Cu3OI (Pm-3m)

Cu3OI was built from K3OI (Pm-3m) by replacing K by Cu.

Method
PBEsol: plane-wave DFT (VASP), gave the structure
MACE-MPA-0: machine-learned potential, relaxed for itself
r2SCAN: meta-GGA DFT (GPAW), at the PBEsol geometry
PBEsol+D3(BJ): plane-wave DFT (GPAW), relaxed for itself

Computing times, on virtual CPUs of a shared Intel Xeon server
Method | k-points | One run
PBEsol (VASP) | 8×8×8 | not given
PBEsol+D3(BJ) (GPAW) | 8×8×8 | 88 s on 2 CPUs
r2SCAN (GPAW) | 8×8×8 | 3.3 min on 2 CPUs
MACE-MPA-0 | n/a | under 1 s on 1 CPU
One run is the wall time to compute the 5-atom cell from scratch, at fixed geometry with those k-points, plus any analysis of its bands, orbitals and charges, which differs between methods.

A machine-learned potential finds that this structure, once disturbed, distorts and gains at least 184 meV per atom. The formation energy's elemental references include the I2 molecule. The density of states is a broadened average over interpolated bands, and can be 20% or more from the value at the Fermi level itself.

Structure
The crystal is cubic (Pm-3m). Its primitive cell in JSON:
{"lattice_angstrom": [[4.1582, 0.0, 0.0], [0.0, 4.1582, 0.0], [0.0, 0.0, 4.1582]], "species": ["O", "Cu", "Cu", "Cu", "I"], "fractional": [[0.0, 0.0, 0.0], [0.5, 0.0, 0.0], [0.0, 0.0, 0.5], [0.0, 0.5, 0.0], [0.5, 0.5, 0.5]]}

Properties
Method | Formation energy (eV/atom) | Volume per atom (Å³) | Density of states at E_F (states/eV per atom) | Highest phonon at Γ (cm⁻¹)
PBEsol | −0.065 | 14.38 | 0.31 | 313
MACE-MPA-0 | −0.070 | 15.70 | n/a | 152
r2SCAN | n/a | n/a | 0.18 | n/a
PBEsol+D3(BJ) | −0.078 | 13.96 | 0.29 | n/a

It has no band gap in PBEsol, and the states at the Fermi level are mainly Cu d.

Stability
At 0 K, PBEsol finds it unstable, with imaginary vibration at the zone centre (down to 109i cm⁻¹).